Relaxed structures: SiO2

In SiO2, every Si atom was replaced by C or Ti. Each began in the structure of SiO2, and the atoms and the lattice relaxed within its symmetry.

CO2 (Cc), relaxed in HSE06 (VASP):
{"group": "Cc", "cell": {"a": 4.047, "b": 6.955, "c": 6.714, "beta": 91.53}, "sites": [["C", "4a", 0.4912, 0.2849, 0.8736], ["C", "4a", 0.4946, 0.3736, 0.5003], ["O", "4a", 0.0838, 0.0655, 0.5009], ["O", "4a", 0.1038, 0.1972, 0.1823], ["O", "4a", 0.1599, 0.2379, 0.8609], ["O", "4a", 0.1611, 0.3719, 0.4548]]}

CO2 (Cc), relaxed in PBEsol (VASP):
{"group": "Cc", "cell": {"a": 4.055, "b": 6.962, "c": 6.732, "beta": 91.49}, "sites": [["C", "4a", 0.4907, 0.2834, 0.8735], ["C", "4a", 0.4943, 0.3749, 0.5006], ["O", "4a", 0.0855, 0.0676, 0.5032], ["O", "4a", 0.1061, 0.1984, 0.1819], ["O", "4a", 0.1583, 0.2369, 0.8589], ["O", "4a", 0.1595, 0.3754, 0.4547]]}
